Crystal record: Ba5ZnIn2 (Pbam)

The starting structure is a calculated one from the Alexandria database (agm005928556).

Structure relaxed by r2SCAN in our DFT code. Also run on that structure: the hybrid HSE06 (our DFT code). Relaxed separately: PBEsol (our DFT code) and the machine-learned potential SevenNet-0.

Computing times, on virtual CPUs of a shared AMD EPYC server
Method | k-points | One run
r2SCAN (our DFT code) | 5×3×6 | 1.8 min on 2 CPUs
r2SCAN (VASP) | 5×3×6 | not given
PBEsol (our DFT code) | 5×3×6 | 97 s on 1 CPU
r2SCAN+SOC (our DFT code) | 5×3×6 | 73 s on 6 CPUs
HSE06 (our DFT code) | 5×3×6 | 67 s on 16 CPUs
SevenNet-0 | n/a | under 1 s on 1 CPU
One run is the wall time to compute the 16-atom cell from scratch, at fixed geometry with those k-points, plus any analysis of its bands, orbitals and charges, which differs between methods.

HSE06 tends to make a metal's bands too wide and its moments too large, so a GGA is often nearer to measurement. The density of states is a broadened average over interpolated bands, and can be 20% or more from the value at the Fermi level itself.

The crystal is orthorhombic (Pbam). Its primitive cell in extended XYZ format, in Å:
16
Lattice="7.6792 0 0 0 14.3892 0 0 0 6.036" pbc="T T T"
Zn 0 7.195 0
Zn 3.84 0 0
In 0.999 12.576 3.018
In 6.68 1.813 3.018
In 4.839 9.008 3.018
In 2.84 5.381 3.018
Ba 0 0 0
Ba 3.84 7.195 0
Ba 1.148 4.13 0
Ba 6.532 10.259 0
Ba 4.987 3.065 0
Ba 2.692 11.325 0
Ba 1.213 8.762 3.018
Ba 6.466 5.627 3.018
Ba 5.053 12.822 3.018
Ba 2.627 1.567 3.018

Property | r2SCAN | HSE06 | PBEsol | SevenNet-0
Formation energy (eV/atom) | −0.328 | n/a | −0.262 | −0.330
Volume per atom (Å³) | 41.69 | n/a | 38.76 | 42.36
Bulk modulus (GPa) | n/a | n/a | 19 | 20
Density of states within 0.4 eV of E_F (states/eV per atom) | 0.88 | 0.72 | 0.99 | n/a
Shear modulus (GPa) | n/a | n/a | 11 | 8
Debye temperature from elasticity (K) | n/a | n/a | 140 | 124
Highest phonon at Γ (cm⁻¹) | n/a | n/a | 121 | 99

It has no band gap in r2SCAN, and the states at the Fermi level are mainly In p and Ba d. It has none in HSE06 either.

At 0 K, PBEsol finds no imaginary vibration at the zone centre.